Zr2W2C3 (Imm2)

This crystal was modelled from Ti2W2C3 (Imm2; itself made from Nb4N3 by substitution) by replacing Ti by Zr.

Structure relaxed by r2SCAN in our DFT code. Relaxed separately: PBEsol (our DFT code).

Computing times, on virtual CPUs of a shared AMD EPYC server
Method | k-points | One run
r2SCAN (our DFT code) | 11×11×11 | 2 min on 1 CPU
PBEsol (our DFT code) | 11×11×11 | 78 s on 1 CPU
MS1 (VASP) | 11×11×11 | not given
r2SCAN+D3(BJ)-ATM+SOC (our DFT code) | 11×11×11 | 2.6 min on 2 CPUs
HSE06 (our DFT code) | 9×9×9 | 60 s on 8 CPUs
One run is the wall time to compute the 7-atom cell from scratch, at fixed geometry with those k-points, plus any analysis of its bands, orbitals and charges, which differs between methods.

The formation energy's elemental references include diamond-cubic C. The resistivity is only the part that phonons cause in a perfect, ordered crystal, by the Boltzmann equation with harmonic phonons and no thermal expansion. In tests, half of 74 compounds measured 1.1 to 2 times r2SCAN's value, or 1.2 to 2.1 times PBEsol's, in part from their defects. A quarter measured more, carbides often several times as much, and a few about a third less than was computed. Spin-orbit coupling is left out, and can matter with W: in tests with Ta, W, Re, Ir and Pt, leaving it out put the resistivity 4 to 36% low. With a mean free path under about 3 nm a real metal's resistivity begins to saturate. That is left out, and may be why PBEsol puts titanium's and vanadium's about 25% high. Vanadium's is 60% high in r2SCAN, which makes its coupling too strong. The mean over directions is the inverse of the mean conductivity, and is near a polycrystal's value.

Property | Method and value
Formation energy (eV/atom) | r2SCAN gives −0.414, PBEsol gives −0.399
Volume per atom (Å³) | r2SCAN gives 12.91, PBEsol gives 12.64
Resistivity from phonons at 300 K (mean over directions), in μΩ cm | r2SCAN gives 75.9, PBEsol gives 53.9
Bulk modulus (GPa) | PBEsol gives 260

It has no band gap in r2SCAN, and the states at the Fermi level are mainly W d and Zr d. It has none in HSE06 either.

At 0 K, r2SCAN finds no imaginary vibration in a supercell of 448 atoms.

data_Zr2W2C3
_symmetry_space_group_name_H-M 'Imm2'
_symmetry_Int_Tables_number 44
_cell_length_a 4.388
_cell_length_b 4.573
_cell_length_c 9.008
_cell_angle_alpha 90
_cell_angle_beta 90
_cell_angle_gamma 90
loop_
_atom_site_label
_atom_site_fract_x
_atom_site_fract_y
_atom_site_fract_z
C1 0.5 0 0.241
C2 0 0.5 0.2548
C3 0 0 0.9974
Zr1 0 0 0.2402
Zr2 0.5 0 0.4992
W1 0 0.5 0.4988
W2 0 0 0.7686